BaZnSe2 (P3m1)

BaZnSe2 was derived from BaZnS2 (P3m1; itself made from ZnO by substitution) by replacing S by Se.

PBE: plane-wave DFT (VASP), gave the structure
HSE06@PBE: hybrid DFT (GPAW), at the PBE geometry
MACE-MPA-0+D3(BJ): machine-learned potential, relaxed for itself

Computing times, on virtual CPUs of a shared server
Method | k-points | One run
PBE (VASP) | 8×8×4 | not given
HSE06@PBE (GPAW) | 5×5×2 | 1.8 min on 2 CPUs
MACE-MPA-0+D3(BJ) | n/a | under 1 s on 1 CPU
One run is the wall time to compute the 4-atom cell from scratch, at fixed geometry with those k-points, plus any analysis of its bands, orbitals and charges, which differs between methods.

A machine-learned potential finds that this structure, once disturbed, distorts and gains at least 171 meV per atom.

{"space_group": "P3m1 (No. 156)", "abc_angstrom": [4.506, 4.506, 7.948], "angles": [90, 90, 120], "sites": [["Se", "1b", 0.3333, 0.6667, 0.9211], ["Se", "1a", 0, 0, 0.3175], ["Zn", "1a", 0, 0, 0.0087], ["Ba", "1b", 0.3333, 0.6667, 0.5133]]}

Ba has 4 Se at 3.03 to 3.24 Å; Zn has 4 Se at 2.45 to 2.69 Å.

Property | Method and value
Band gap (eV) | PBE gives 0.54, HSE06@PBE gives 1.31
Formation energy (eV/atom) | PBE gives −1.026, MACE-MPA-0+D3(BJ) gives −0.981
Volume per atom (Å³) | PBE gives 34.93, MACE-MPA-0+D3(BJ) gives 33.83
Harmonic-mean electron mass (m_e) | PBE gives 0.135
Harmonic-mean hole mass (m_e) | PBE gives 1.17
Highest TO phonon at Γ (cm⁻¹) | PBE gives 210, MACE-MPA-0+D3(BJ) gives 197

In PBE the gap is indirect; the valence edge is mainly Se p; the conduction edge is mainly Zn s and Se s.

At 0 K, PBE finds no imaginary vibration at the zone centre, though MACE-MPA-0+D3(BJ) finds a vibration that is very soft or unstable.